Relaxed structures: Sc5AlN6

In Sc5AlN6, one N atom in 12 (next to 6 Sc) was replaced by C, O or Se. All runs used one cell of 24 atoms, in which the atoms and the lattice relaxed.

C substituting for N (next to 6 Sc) in Sc5AlN6 (C2/m), 1 in 12, relaxed in PBE (VASP):
24
Lattice="0.0018 -6.3074 0.0004 1.8411 3.1535 -5.1606 6.3979 -1.579 5.1431" pbc="T T T"
N 2.683 -3.155 -3.973
N 2.687 0.001 -3.959
Sc 0.927 -3.15 -2.573
Sc 3.634 -1.571 -2.623
Sc 0.917 -0.004 -2.569
Sc 3.63 1.569 -2.624
N 1.785 -4.737 -1.273
C 4.577 -3.155 -1.313
N 1.784 -1.571 -1.271
N 4.578 -0.001 -1.315
Sc 5.531 -4.74 0.003
Sc 2.71 -3.156 -0.007
Al 0.012 -1.566 -0.018
Sc 5.535 -1.571 0.003
Sc 2.732 0 -0.009
N 3.663 -4.731 1.298
N 6.451 -3.156 1.269
N 3.662 -1.578 1.298
N 6.444 -0.001 1.265
Sc 4.612 -6.308 2.59
Sc 4.585 -3.156 2.589
N 5.561 -4.725 3.946
N 5.556 -1.587 3.943
Al 6.393 -6.32 5.137

C substituting for N (next to 6 Sc) in Sc5AlN6 (C2/m), 1 in 12, relaxed in r2SCAN (VASP):
24
Lattice="0.0011 -6.2907 0.0001 1.8325 3.1451 -5.1458 6.3813 -1.5739 5.1336" pbc="T T T"
N 2.669 -3.146 -3.963
N 2.673 0.001 -3.949
Sc 0.923 -3.142 -2.565
Sc 3.619 -1.565 -2.614
Sc 0.913 -0.005 -2.562
Sc 3.616 1.565 -2.616
N 1.77 -4.725 -1.263
C 4.561 -3.146 -1.309
N 1.771 -1.566 -1.261
N 4.561 -0.001 -1.31
Sc 5.517 -4.727 0.006
Sc 2.697 -3.147 -0.004
Al 0.01 -1.562 -0.018
Sc 5.521 -1.566 0.005
Sc 2.721 0 -0.006
N 3.653 -4.718 1.298
N 6.439 -3.147 1.264
N 3.652 -1.574 1.298
N 6.433 -0.001 1.26
Sc 4.601 -6.291 2.585
Sc 4.574 -3.147 2.586
N 5.549 -4.711 3.941
N 5.544 -1.582 3.938
Al 6.377 -6.303 5.127

O substituting for N (next to 6 Sc) in Sc5AlN6 (C2/m), 1 in 12, relaxed in PBE (VASP):
24
Lattice="0.0018 -6.2841 0.0007 1.834 3.1421 -5.1438 6.3505 -1.5734 5.118" pbc="T T T"
N 2.68 -3.144 -3.942
N 2.687 0.002 -3.941
Sc 0.924 -3.139 -2.564
Sc 3.606 -1.55 -2.626
Sc 0.913 -0.004 -2.558
Sc 3.604 1.547 -2.626
N 1.802 -4.706 -1.272
O 4.547 -3.143 -1.318
N 1.789 -1.578 -1.269
N 4.547 -0.002 -1.32
Sc 5.497 -4.735 0.008
Al 8.166 -3.151 -0.026
Sc 2.677 -3.145 -0.001
Al 0.004 -1.564 -0.009
Sc 5.498 -1.552 0.007
Sc 2.712 0 -0.015
N 6.403 -3.142 1.227
N 6.388 -0.004 1.242
N 3.64 -4.715 1.295
N 3.64 -1.571 1.294
Sc 4.593 -6.284 2.558
Sc 4.555 -3.145 2.572
N 5.505 -4.725 3.933
N 5.509 -1.564 3.932

O substituting for N (next to 6 Sc) in Sc5AlN6 (C2/m), 1 in 12, relaxed in r2SCAN (VASP):
24
Lattice="0.0018 -6.2651 0.0006 1.8253 3.1325 -5.1275 6.3313 -1.5685 5.1058" pbc="T T T"
N 2.667 -3.135 -3.931
N 2.673 0.002 -3.931
Sc 0.919 -3.129 -2.557
Sc 3.592 -1.545 -2.617
Sc 0.909 -0.003 -2.552
Sc 3.59 1.544 -2.616
N 1.788 -4.691 -1.263
O 4.531 -3.133 -1.312
N 1.776 -1.574 -1.259
N 4.53 -0.002 -1.315
Sc 5.479 -4.72 0.009
Sc 2.667 -3.135 0.002
Al 8.138 -3.141 -0.023
Al 0.004 -1.56 -0.007
Sc 5.479 -1.548 0.008
Sc 2.699 0 -0.012
N 6.388 -3.133 1.221
N 6.374 -0.004 1.236
N 3.629 -4.701 1.294
N 3.629 -1.566 1.293
Sc 4.579 -6.265 2.553
Sc 4.544 -3.135 2.569
N 5.491 -4.71 3.925
N 5.494 -1.559 3.925

Se substituting for N (next to 6 Sc) in Sc5AlN6 (C2/m), 1 in 12, relaxed in PBE (VASP):
24
Lattice="0.0021 -6.4046 0.0093 1.8797 3.2093 -5.2675 6.4867 -1.6109 5.231" pbc="T T T"
N 2.724 -3.201 -4.063
N 2.688 -0.001 -4.043
Sc 3.615 -1.499 -2.79
Sc 3.591 1.507 -2.792
Sc 0.953 -3.177 -2.584
Sc 0.915 -0.017 -2.556
N 4.654 0 -1.365
N 1.813 -4.812 -1.291
Se 4.641 -3.2 -1.331
N 1.795 -1.592 -1.276
Al 0.048 -1.544 -0.077
Al 8.326 -3.255 -0.04
Sc 2.594 -3.216 0.045
Sc 2.826 -0.004 -0.019
Sc 5.72 -4.903 0.088
Sc 5.758 -1.51 0.079
N 3.714 -4.81 1.326
N 6.574 -3.209 1.286
N 3.716 -1.6 1.322
N 6.579 0.001 1.322
Sc 4.799 -6.403 2.542
Sc 4.591 -3.205 2.602
N 5.656 -4.795 4.028
N 5.645 -1.62 4.031

Se substituting for N (next to 6 Sc) in Sc5AlN6 (C2/m), 1 in 12, relaxed in r2SCAN (VASP):
24
Lattice="0.0019 -6.3878 0.0081 1.8688 3.2 -5.2487 6.4674 -1.6055 5.2193" pbc="T T T"
N 2.71 -3.193 -4.05
N 2.673 -0.001 -4.03
Sc 3.6 -1.494 -2.777
Sc 3.579 1.501 -2.777
Sc 0.95 -3.169 -2.578
Sc 0.912 -0.018 -2.551
N 4.634 0 -1.358
N 1.795 -4.799 -1.279
Se 4.622 -3.191 -1.326
N 1.779 -1.587 -1.266
Al 0.044 -1.539 -0.074
Sc 2.585 -3.206 0.048
Al 8.298 -3.247 -0.037
Sc 2.808 -0.003 -0.014
Sc 5.696 -4.89 0.09
Sc 5.733 -1.507 0.082
N 3.703 -4.797 1.323
N 6.557 -3.201 1.28
N 3.706 -1.596 1.321
N 6.565 0.002 1.314
Sc 4.788 -6.386 2.539
Sc 4.583 -3.198 2.6
N 5.639 -4.783 4.018
N 5.63 -1.614 4.024
